Relaxed structures from a DFT study of interstitial B in RuSi (P213)

They can include metastable forms and reference structures, such as a clean host or a free molecule. Learned potentials proposed many of the starting structures, and made any amorphous part.

A periodic cell (BRu36Si36, charge +3), relaxed in r2SCAN:
73
Lattice="0 -4.7051 -9.4102 -9.4102 0 4.7051 -4.7051 9.4102 0" pbc="T T T"
Ru -5.26 2.933 -7.63
Si -2.751 -2.788 -7.474
Si -5.017 0.638 -6.755
Si -5.104 5.112 -6.65
Si -5.12 -4.331 -6.639
Ru -2.89 -0.591 -6.517
Ru -7.614 4.156 -6.501
Ru -7.584 -0.584 -6.425
B -5.614 -0.964 -5.635
Ru -6.43 -2.914 -5.277
Ru -11.201 1.785 -5.268
Ru -6.532 1.82 -5.278
Ru -1.764 -2.933 -5.245
Si -9.024 -1.95 -5.112
Si -9.008 2.774 -5.11
Si -4.294 2.752 -5.093
Si -4.045 -2.059 -4.938
Si -11.337 -0.433 -4.295
Si -1.949 -0.423 -4.274
Si -11.331 4.272 -4.285
Si -6.622 4.254 -4.294
Ru -8.803 -4.139 -4.157
Ru -4.279 0.416 -4.243
Ru -8.892 0.571 -4.114
Ru -8.825 5.201 -4.108
Ru -4.155 5.242 -4.119
Si -6.749 -0.299 -4.05
Ru -5.299 -1.866 -2.851
Ru -9.967 -1.831 -2.904
Ru -9.98 2.895 -2.885
Ru -5.262 2.851 -2.9
Ru -5.279 7.598 -2.895
Si -12.156 1.947 -2.78
Si -2.792 1.898 -2.779
Si -7.492 -2.797 -2.713
Si -7.503 1.957 -2.732
Si -7.462 6.596 -2.708
Si -9.858 0.377 -1.911
Si -5.132 0.384 -1.91
Si -9.831 5.086 -1.89
Si -5.124 5.084 -1.926
Ru -2.933 -0.567 -1.8
Ru -12.326 4.131 -1.768
Ru -7.617 4.132 -1.762
Ru -2.906 4.122 -1.785
Ru -7.62 -0.569 -1.748
Ru -1.797 1.766 -0.562
Ru -11.241 1.771 -0.534
Ru -6.509 1.777 -0.534
Ru -11.208 6.467 -0.513
Ru -6.5 6.486 -0.538
Si -8.992 -1.96 -0.377
Si -9.02 2.75 -0.394
Si -4.297 2.763 -0.417
Si -9.001 7.445 -0.395
Si -4.293 7.481 -0.429
Si -6.651 -0.424 0.445
Si -11.361 4.268 0.444
Si -6.643 4.28 0.409
Si -6.667 8.994 0.404
Ru -4.121 5.276 0.526
Ru -8.878 0.545 0.561
Ru -4.162 0.578 0.572
Ru -8.837 5.238 0.61
Ru -9.973 2.883 1.812
Ru -5.285 2.942 1.813
Ru -9.971 7.598 1.801
Si -7.498 1.909 1.922
Si -12.184 6.638 1.946
Si -7.486 6.672 1.93
Si -9.827 0.394 2.777
Si -9.834 5.096 2.79
Ru -12.31 8.857 2.911

A periodic cell (BRu36Si36, charge +1), relaxed in r2SCAN:
73
Lattice="0 -4.7051 -9.4102 -9.4102 0 4.7051 -4.7051 9.4102 0" pbc="T T T"
Ru -5.279 2.889 -7.641
Si -2.858 -2.795 -7.46
Si -5.143 0.391 -6.697
Si -5.148 -4.316 -6.628
Ru -7.601 -0.575 -6.595
Si -5.147 5.084 -6.649
Ru -2.947 -0.577 -6.481
Ru -7.638 4.115 -6.494
Si -9.178 -1.949 -5.384
Ru -1.817 -2.945 -5.283
Ru -11.179 1.733 -5.265
Ru -6.5 1.785 -5.271
Ru -6.515 -2.842 -5.189
Si -4.274 -1.975 -5.103
Si -8.98 2.706 -5.109
Si -4.299 2.742 -5.121
Si -6.476 -0.412 -4.43
Si -11.404 -0.442 -4.293
Si -1.947 -0.442 -4.293
Si -11.353 4.271 -4.28
Si -6.652 4.26 -4.298
Ru -8.894 -4.074 -4.135
Ru -8.817 0.408 -4.128
Ru -4.152 0.53 -4.145
Ru -8.855 5.231 -4.13
Ru -4.151 5.238 -4.141
B -8.126 -1.618 -3.721
Ru -10.067 -1.804 -2.908
Ru -5.217 -1.822 -2.866
Ru -9.957 2.861 -2.914
Ru -5.275 2.872 -2.914
Ru -5.286 7.58 -2.906
Si -12.185 1.915 -2.791
Si -7.484 1.906 -2.804
Si -2.802 1.919 -2.783
Si -7.482 6.619 -2.767
Si -7.23 -3.07 -2.676
Si -9.858 0.394 -1.903
Si -5.1 0.381 -1.932
Si -9.776 5.043 -1.892
Si -5.131 5.081 -1.939
Ru -7.646 -0.69 -1.831
Ru -2.898 -0.582 -1.787
Ru -12.32 4.126 -1.817
Ru -7.598 4.093 -1.784
Ru -2.927 4.122 -1.799
Ru -6.525 1.699 -0.596
Ru -11.244 1.763 -0.574
Ru -1.852 1.758 -0.582
Ru -6.513 6.46 -0.571
Ru -11.188 6.445 -0.505
Si -9.025 -1.976 -0.385
Si -9.012 2.709 -0.441
Si -4.325 2.719 -0.44
Si -8.978 7.452 -0.389
Si -4.314 7.456 -0.429
Si -6.65 -0.488 0.412
Si -11.382 4.245 0.412
Si -6.659 4.257 0.42
Si -6.65 8.977 0.417
Ru -8.844 0.509 0.542
Ru -8.863 5.239 0.542
Ru -4.158 5.253 0.541
Ru -4.161 0.504 0.551
Ru -5.272 2.835 1.758
Ru -10 2.865 1.753
Ru -9.976 7.578 1.811
Si -7.46 1.881 1.929
Si -7.478 6.625 1.915
Si -12.193 6.628 1.961
Si -9.839 5.09 2.728
Si -9.837 0.361 2.762
Ru -12.305 8.854 2.951

A periodic cell (BRu80Si80, charge +3), relaxed in r2SCAN:
161
Lattice="4.7051 9.4102 9.4102 9.4102 -4.7051 9.4102 4.7051 9.4102 -9.4102" pbc="T T T"
Ru 6.5 8.855 -6.501
Si 5.113 7.496 -5.144
Si 7.471 8.993 -4.289
Si 7.47 13.709 -4.273
Ru 5.285 5.293 -4.188
Ru 5.269 9.978 -4.147
Ru 4.144 7.649 -2.925
Ru 8.856 7.622 -2.909
Ru 8.848 12.328 -2.911
Si 6.678 6.659 -2.797
Si 6.643 11.351 -2.765
Si 4.403 5.362 -2.053
Si 8.993 5.113 -1.939
Si 8.999 9.828 -1.935
Si 8.998 14.531 -1.938
Ru 6.517 4.121 -1.832
Ru 6.491 8.843 -1.793
Ru 11.2 8.845 -1.784
B 3.793 3.763 -0.941
Ru 2.98 1.811 -0.579
Ru 7.583 6.477 -0.559
Ru 12.322 6.49 -0.56
Ru 7.615 11.198 -0.563
Si 5.116 7.476 -0.414
Si 9.804 7.469 -0.42
Si 9.818 12.18 -0.414
Si 5.369 2.664 -0.259
Si 7.472 4.288 0.412
Si 12.171 4.295 0.412
Ru 5.143 5.149 0.449
Si 7.464 9.001 0.412
Si 12.157 8.998 0.42
Si 7.473 13.705 0.411
Ru 0.598 0.582 0.545
Si 2.67 4.429 0.648
Ru 9.961 5.271 0.553
Ru 5.261 9.966 0.563
Ru 9.964 9.974 0.563
Ru 9.97 14.688 0.56
Ru 4.12 2.871 1.831
Ru 8.844 2.911 1.789
Ru 4.143 7.59 1.776
Ru 8.828 7.617 1.779
Ru 13.543 7.624 1.793
Ru 8.844 12.329 1.788
Ru 8.852 17.049 1.78
Si 6.617 6.621 1.914
Si 11.337 6.646 1.935
Si 6.64 11.35 1.934
Si 11.34 11.354 1.936
Si 11.351 16.059 1.934
Si 1.92 1.926 1.976
Si 6.665 1.899 1.985
Si 4.294 0.394 2.797
Si 4.289 5.112 2.775
Si 8.994 5.118 2.759
Si 13.703 5.133 2.753
Si 8.98 9.822 2.76
Si 13.677 9.823 2.784
Si 8.992 14.537 2.75
Ru 6.482 4.139 2.888
Ru 11.194 4.146 2.906
Ru 6.484 8.836 2.911
Ru 11.182 8.85 2.92
Ru 11.202 13.561 2.908
Ru 12.322 1.8 4.133
Ru 7.609 6.485 4.124
Ru 12.318 6.498 4.136
Ru 7.607 11.2 4.144
Ru 12.315 11.204 4.143
Ru 12.336 15.911 4.135
Ru 2.91 1.785 4.163
Ru 7.633 1.785 4.159
Si 5.115 2.765 4.297
Si 9.831 2.763 4.295
Si 5.117 7.464 4.292
Si 9.808 7.469 4.28
Si 14.513 7.47 4.299
Si 9.819 12.188 4.265
Si 14.524 12.179 4.287
Si 7.474 -0.419 5.136
Si 7.467 4.289 5.108
Si 12.165 4.306 5.102
Si 7.464 8.99 5.107
Si 12.159 9 5.121
Si 7.476 13.708 5.084
Si 12.198 13.703 5.099
Ru 5.272 0.567 5.274
Ru 9.987 0.552 5.304
Ru 5.267 5.263 5.262
Ru 9.964 5.271 5.258
Ru 5.259 9.963 5.261
Ru 9.951 10.005 5.274
Ru 14.673 9.98 5.268
Ru 14.681 14.68 5.273
Ru 8.865 -1.795 6.508
Ru 8.845 2.919 6.494
Ru 4.143 7.62 6.495
Ru 8.841 7.616 6.478
Ru 13.546 7.623 6.491
Ru 13.561 12.321 6.49
Ru 8.827 12.379 6.5
Si 6.651 -2.767 6.647
Si 6.641 1.944 6.648
Si 11.333 1.981 6.624
Si 6.639 6.644 6.641
Si 11.345 6.645 6.638
Si 6.623 11.326 6.621
Si 11.375 11.331 6.629
Si 16.055 11.349 6.646
Si 8.983 0.419 7.489
Si 8.984 5.125 7.461
Si 13.707 5.139 7.47
Si 8.993 9.79 7.47
Si 13.711 9.813 7.466
Ru 6.492 4.146 7.622
Ru 11.19 4.165 7.608
Ru 11.198 8.846 7.614
Ru 15.906 8.847 7.622
Ru 6.502 8.86 7.612
Ru 15.904 13.552 7.621
Ru 11.229 -0.574 7.678
Ru 7.608 1.799 8.85
Ru 12.283 1.835 8.826
Ru 7.622 6.501 8.844
Ru 12.327 6.5 8.847
Ru 17.033 11.203 8.844
Ru 12.349 11.195 8.853
Si 9.791 -1.928 8.998
Si 9.801 2.797 8.992
Si 5.123 7.476 8.989
Si 9.827 7.462 8.993
Si 14.534 7.469 8.998
Si 14.547 12.177 9.004
Si 7.465 4.303 9.824
Si 12.176 4.294 9.816
Si 7.487 8.982 9.824
Si 12.199 8.973 9.817
Ru 9.93 0.586 9.99
Ru 9.978 5.271 9.97
Ru 9.999 9.927 9.997
Ru 14.681 9.97 9.978
Ru 8.837 2.927 11.202
Ru 8.853 7.615 11.206
Ru 13.557 7.615 11.203
Si 16.059 11.356 11.34
Si 11.316 1.977 11.365
Si 11.354 6.642 11.353
Si 9.001 5.126 12.173
Si 13.694 5.105 12.172
Si 13.704 9.817 12.182
Ru 11.192 -0.557 12.346
Ru 11.202 4.152 12.328
Ru 11.208 8.837 12.343
Ru 15.9 8.85 12.326
Ru 12.323 1.79 13.55
Ru 12.334 6.492 13.559
Si 9.832 7.469 13.712
Si 14.529 7.469 13.702
Si 12.174 4.291 14.534
Si 13.699 5.115 16.882

A periodic cell (BRu36Si36, charge +3), relaxed in HSE06:
73
Lattice="0 -4.7051 -9.4102 -9.4102 0 4.7051 -4.7051 9.4102 0" pbc="T T T"
Ru -5.276 2.937 -7.636
Si -2.746 -2.789 -7.474
Si -5.013 0.642 -6.754
Si -5.102 5.111 -6.652
Si -5.115 -4.334 -6.641
Ru -2.905 -0.599 -6.507
Ru -7.626 4.135 -6.486
Ru -7.598 -0.599 -6.414
B -5.618 -0.962 -5.639
Ru -6.417 -2.912 -5.281
Ru -1.768 -2.944 -5.263
Ru -11.189 1.776 -5.273
Ru -6.522 1.804 -5.287
Si -9.03 -1.957 -5.107
Si -9.013 2.768 -5.104
Si -4.293 2.755 -5.092
Si -4.045 -2.061 -4.945
Si -11.342 -0.427 -4.305
Si -1.943 -0.426 -4.277
Si -11.333 4.276 -4.29
Si -6.624 4.26 -4.299
Ru -4.259 0.431 -4.227
Ru -8.796 -4.133 -4.142
Ru -8.867 0.573 -4.098
Ru -8.811 5.222 -4.101
Ru -4.14 5.252 -4.104
Si -6.747 -0.301 -4.049
Ru -9.98 -1.805 -2.914
Ru -5.297 -1.849 -2.868
Ru -9.987 2.909 -2.895
Ru -5.28 2.863 -2.919
Ru -5.286 7.612 -2.902
Si -2.783 1.906 -2.767
Si -12.148 1.956 -2.78
Si -7.488 -2.794 -2.713
Si -7.504 1.964 -2.722
Si -7.452 6.598 -2.704
Si -9.851 0.379 -1.91
Si -5.131 0.384 -1.909
Si -9.828 5.084 -1.897
Si -5.117 5.08 -1.928
Ru -2.954 -0.586 -1.792
Ru -12.34 4.12 -1.765
Ru -2.919 4.109 -1.775
Ru -7.638 -0.586 -1.748
Ru -7.631 4.118 -1.75
Ru -1.785 1.753 -0.569
Ru -11.237 1.746 -0.547
Ru -6.5 1.766 -0.545
Ru -11.198 6.457 -0.536
Ru -6.488 6.474 -0.55
Si -8.998 -1.968 -0.372
Si -9.029 2.745 -0.391
Si -4.298 2.757 -0.416
Si -9.009 7.438 -0.392
Si -4.294 7.476 -0.424
Si -6.655 -0.424 0.436
Si -11.366 4.271 0.435
Si -6.649 4.283 0.403
Si -6.672 8.994 0.398
Ru -4.118 5.286 0.55
Ru -8.858 0.554 0.577
Ru -4.151 0.587 0.584
Ru -8.83 5.248 0.62
Ru -9.981 2.902 1.8
Ru -5.293 2.958 1.806
Ru -9.978 7.617 1.788
Si -7.494 1.909 1.928
Si -12.173 6.64 1.949
Si -7.488 6.673 1.931
Si -9.822 0.393 2.775
Si -9.833 5.098 2.787
Ru -12.32 8.843 2.922

A periodic cell (BRu36Si36, charge +2, net moment 1 μB), relaxed in HSE06:
73
Lattice="0 -4.7051 -9.4102 -9.4102 0 4.7051 -4.7051 9.4102 0" pbc="T T T"
Ru -5.265 2.936 -7.655
Si -2.75 -2.795 -7.47
Si -5.017 0.649 -6.752
Si -5.105 5.11 -6.661
Si -5.114 -4.338 -6.642
Ru -2.908 -0.606 -6.507
Ru -7.629 4.139 -6.488
Ru -7.585 -0.626 -6.426
B -5.62 -0.954 -5.642
Ru -6.409 -2.915 -5.288
Ru -1.768 -2.948 -5.253
Ru -11.186 1.775 -5.276
Ru -6.49 1.843 -5.284
Si -9.037 -1.946 -5.113
Si -9 2.759 -5.096
Si -4.287 2.757 -5.084
Si -4.053 -2.065 -4.947
Si -11.336 -0.428 -4.299
Si -1.948 -0.428 -4.278
Si -11.332 4.28 -4.289
Si -6.62 4.251 -4.3
Ru -8.796 -4.129 -4.151
Ru -4.259 0.426 -4.229
Si -6.761 -0.282 -4.064
Ru -8.901 0.578 -4.077
Ru -8.807 5.22 -4.094
Ru -4.142 5.255 -4.101
Ru -9.992 -1.833 -2.913
Ru -5.305 -1.846 -2.87
Ru -9.991 2.919 -2.894
Ru -5.274 2.868 -2.897
Ru -5.284 7.615 -2.904
Si -2.789 1.906 -2.768
Si -12.151 1.963 -2.783
Si -7.495 -2.789 -2.715
Si -7.505 1.964 -2.732
Si -7.455 6.602 -2.703
Si -9.856 0.366 -1.91
Si -5.134 0.385 -1.913
Si -9.828 5.089 -1.893
Si -5.115 5.078 -1.923
Ru -2.951 -0.585 -1.787
Ru -12.341 4.127 -1.759
Ru -2.913 4.113 -1.771
Ru -7.634 -0.58 -1.748
Ru -7.632 4.116 -1.745
Ru -11.241 1.742 -0.558
Ru -1.79 1.755 -0.568
Ru -6.486 6.474 -0.553
Ru -6.501 1.766 -0.545
Ru -11.207 6.462 -0.538
Si -8.998 -1.968 -0.377
Si -9.035 2.744 -0.389
Si -4.295 2.756 -0.418
Si -9.011 7.435 -0.396
Si -4.292 7.473 -0.431
Si -6.654 -0.425 0.434
Si -11.366 4.274 0.435
Si -6.649 4.281 0.408
Si -6.672 8.994 0.403
Ru -8.856 0.553 0.58
Ru -4.154 0.584 0.58
Ru -8.822 5.255 0.62
Ru -4.116 5.284 0.551
Ru -10.005 2.895 1.796
Ru -5.284 2.952 1.801
Ru -9.976 7.613 1.789
Si -7.494 1.911 1.927
Si -12.168 6.637 1.949
Si -7.475 6.668 1.941
Si -9.821 0.396 2.78
Si -9.816 5.088 2.795
Ru -12.32 8.843 2.923

A periodic cell (BRu36Si36, charge +3), relaxed in DD-RSH-CAM:
73
Lattice="0 -4.7051 -9.4102 -9.4102 0 4.7051 -4.7051 9.4102 0" pbc="T T T"
Ru -5.271 2.934 -7.632
Si -2.748 -2.788 -7.474
Si -5.014 0.642 -6.755
Si -5.102 5.112 -6.652
Si -5.117 -4.333 -6.641
Ru -2.895 -0.594 -6.512
Ru -7.621 4.144 -6.492
Ru -7.595 -0.592 -6.42
B -5.619 -0.964 -5.64
Ru -6.422 -2.913 -5.278
Ru -1.769 -2.94 -5.256
Ru -11.194 1.779 -5.27
Ru -6.527 1.811 -5.282
Si -9.028 -1.954 -5.109
Si -9.012 2.771 -5.106
Si -4.293 2.755 -5.092
Si -4.045 -2.061 -4.944
Si -11.34 -0.429 -4.302
Si -1.944 -0.426 -4.275
Si -11.332 4.273 -4.288
Si -6.624 4.257 -4.298
Ru -4.268 0.423 -4.236
Ru -8.798 -4.135 -4.148
Ru -8.874 0.571 -4.106
Ru -8.816 5.216 -4.107
Ru -4.146 5.248 -4.11
Si -6.748 -0.302 -4.048
Ru -5.295 -1.857 -2.858
Ru -9.974 -1.815 -2.91
Ru -9.984 2.902 -2.89
Ru -5.273 2.857 -2.912
Ru -5.282 7.606 -2.898
Si -2.786 1.904 -2.77
Si -12.15 1.953 -2.779
Si -7.489 -2.794 -2.713
Si -7.504 1.962 -2.724
Si -7.456 6.598 -2.704
Si -9.852 0.378 -1.911
Si -5.131 0.384 -1.91
Si -9.828 5.085 -1.895
Si -5.12 5.081 -1.927
Ru -2.945 -0.577 -1.795
Ru -12.334 4.125 -1.768
Ru -7.624 4.124 -1.754
Ru -2.913 4.115 -1.779
Ru -7.63 -0.579 -1.749
Ru -1.789 1.757 -0.564
Ru -11.238 1.754 -0.541
Ru -6.505 1.769 -0.539
Ru -11.203 6.46 -0.527
Ru -6.494 6.478 -0.543
Si -8.997 -1.965 -0.373
Si -9.027 2.747 -0.392
Si -4.297 2.76 -0.419
Si -9.007 7.441 -0.393
Si -4.295 7.479 -0.425
Si -6.654 -0.425 0.439
Si -11.365 4.269 0.437
Si -6.647 4.281 0.405
Si -6.67 8.994 0.4
Ru -4.121 5.282 0.542
Ru -8.865 0.551 0.57
Ru -4.156 0.585 0.579
Ru -8.833 5.245 0.615
Ru -9.978 2.895 1.804
Ru -5.29 2.95 1.808
Ru -9.975 7.61 1.794
Si -7.497 1.909 1.927
Si -12.177 6.639 1.948
Si -7.489 6.673 1.931
Si -9.823 0.394 2.776
Si -9.835 5.099 2.787
Ru -12.315 8.849 2.918

A periodic cell (BRu36Si36, charge +2, net moment 1 μB), relaxed in DD-RSH-CAM:
73
Lattice="0 -4.7051 -9.4102 -9.4102 0 4.7051 -4.7051 9.4102 0" pbc="T T T"
Ru -5.262 2.929 -7.65
Si -2.749 -2.793 -7.471
Si -5.017 0.648 -6.753
Si -5.105 5.111 -6.662
Si -5.115 -4.337 -6.642
Ru -2.898 -0.601 -6.511
Ru -7.622 4.146 -6.496
Ru -7.583 -0.61 -6.427
B -5.62 -0.957 -5.642
Ru -6.413 -2.913 -5.287
Ru -11.192 1.78 -5.271
Ru -6.505 1.839 -5.276
Ru -1.768 -2.943 -5.248
Si -9.033 -1.945 -5.115
Si -9.002 2.766 -5.1
Si -4.287 2.756 -5.088
Si -4.052 -2.065 -4.945
Si -11.335 -0.429 -4.297
Si -1.949 -0.427 -4.277
Si -11.332 4.279 -4.286
Si -6.621 4.251 -4.3
Ru -8.799 -4.129 -4.157
Ru -4.271 0.42 -4.237
Si -6.757 -0.289 -4.057
Ru -8.899 0.575 -4.091
Ru -8.814 5.213 -4.099
Ru -4.149 5.25 -4.106
Ru -5.301 -1.856 -2.856
Ru -9.982 -1.836 -2.91
Ru -9.987 2.909 -2.89
Ru -5.269 2.859 -2.897
Ru -5.282 7.609 -2.9
Si -2.79 1.904 -2.77
Si -12.155 1.961 -2.783
Si -7.494 -2.791 -2.715
Si -7.506 1.962 -2.731
Si -7.459 6.602 -2.705
Si -9.857 0.368 -1.91
Si -5.133 0.383 -1.911
Si -9.829 5.088 -1.891
Si -5.12 5.079 -1.924
Ru -2.94 -0.575 -1.79
Ru -12.334 4.133 -1.762
Ru -2.91 4.119 -1.776
Ru -7.628 -0.574 -1.749
Ru -7.626 4.121 -1.749
Ru -11.243 1.75 -0.552
Ru -1.794 1.761 -0.564
Ru -6.505 1.77 -0.539
Ru -11.209 6.465 -0.527
Ru -6.493 6.477 -0.547
Si -8.996 -1.966 -0.376
Si -9.033 2.745 -0.391
Si -4.295 2.758 -0.42
Si -9.008 7.439 -0.398
Si -4.294 7.476 -0.432
Si -6.652 -0.426 0.438
Si -11.366 4.271 0.436
Si -6.648 4.279 0.409
Si -6.67 8.995 0.405
Ru -4.119 5.28 0.542
Ru -8.861 0.55 0.574
Ru -4.157 0.582 0.576
Ru -8.827 5.249 0.616
Ru -9.997 2.892 1.802
Ru -5.285 2.945 1.803
Ru -9.973 7.606 1.794
Si -7.496 1.91 1.926
Si -12.173 6.637 1.948
Si -7.478 6.67 1.937
Si -9.821 0.397 2.781
Si -9.822 5.092 2.794
Ru -12.313 8.847 2.919
